Relaxed structures: Ge2SiN4

Biaxial strain was applied to Ge2SiN4 in the (010) plane. Positive strain is tensile. Indices refer to the conventional cell of the ordered crystal (P21/m). On the hexagonal axes of the simpler crystal in which Si and Ge aren't told apart, (010) is of the type {0001}. The atoms and the rest of the lattice relaxed, so that the only stress is the imposed one.

Ge2SiN4 (P21/m), relaxed in PBE (GPAW):
{"group": "P2_1/m", "cell": {"a": 7.969, "b": 3.057, "c": 7.999, "beta": 119.54}, "sites": [["Ge", "2e", 0.1664, 0.75, 0.7619], ["Ge", "2e", 0.4052, 0.25, 0.177], ["N", "2e", 0.0158, 0.25, 0.6939], ["N", "2e", 0.2991, 0.25, 0.3409], ["N", "2e", 0.3285, 0.75, 0.0277], ["N", "2e", 0.3294, 0.75, 0.6577], ["Si", "2e", 0.2354, 0.75, 0.4094]]}

Ge2SiN4 (P21/m), -0.8% biaxial strain in the (010) plane, relaxed in PBE (GPAW):
{"group": "P2_1/m", "cell": {"a": 7.905, "b": 3.069, "c": 7.935, "beta": 119.54}, "sites": [["Ge", "2e", 0.1649, 0.75, 0.761], ["Ge", "2e", 0.4047, 0.25, 0.1755], ["N", "2e", 0.0155, 0.25, 0.6942], ["N", "2e", 0.2994, 0.25, 0.3408], ["N", "2e", 0.3282, 0.75, 0.0273], ["N", "2e", 0.3295, 0.75, 0.6578], ["Si", "2e", 0.2366, 0.75, 0.4091]]}

Ge2SiN4 (P21/m), -1.6% biaxial strain in the (010) plane, relaxed in PBE (GPAW):
{"group": "P2_1/m", "cell": {"a": 7.842, "b": 3.081, "c": 7.871, "beta": 119.54}, "sites": [["Ge", "2e", 0.1632, 0.75, 0.7599], ["Ge", "2e", 0.4042, 0.25, 0.1739], ["N", "2e", 0.0151, 0.25, 0.6948], ["N", "2e", 0.2998, 0.25, 0.3408], ["N", "2e", 0.3278, 0.75, 0.027], ["N", "2e", 0.3295, 0.75, 0.658], ["Si", "2e", 0.2379, 0.75, 0.4087]]}

Ge2SiN4 (P21/m), -2.4% biaxial strain in the (010) plane, relaxed in PBE (GPAW):
{"group": "P2_1/m", "cell": {"a": 7.778, "b": 3.095, "c": 7.807, "beta": 119.54}, "sites": [["Ge", "2e", 0.1613, 0.75, 0.7588], ["Ge", "2e", 0.4037, 0.25, 0.1721], ["N", "2e", 0.0146, 0.25, 0.6954], ["N", "2e", 0.3003, 0.25, 0.3409], ["N", "2e", 0.3274, 0.75, 0.0267], ["N", "2e", 0.3295, 0.75, 0.6582], ["Si", "2e", 0.2394, 0.75, 0.4084]]}

Ge2SiN4 (P21/m), -2.4% biaxial strain in the (010) plane, other dimensions held, relaxed in PBE (GPAW):
{"group": "P2_1/m", "cell": {"a": 7.778, "b": 3.057, "c": 7.807, "beta": 119.54}, "sites": [["Ge", "2e", 0.1611, 0.75, 0.7575], ["Ge", "2e", 0.4044, 0.25, 0.1717], ["N", "2e", 0.013, 0.25, 0.6938], ["N", "2e", 0.3017, 0.25, 0.3406], ["N", "2e", 0.3273, 0.75, 0.0248], ["N", "2e", 0.3296, 0.75, 0.658], ["Si", "2e", 0.2404, 0.75, 0.4088]]}
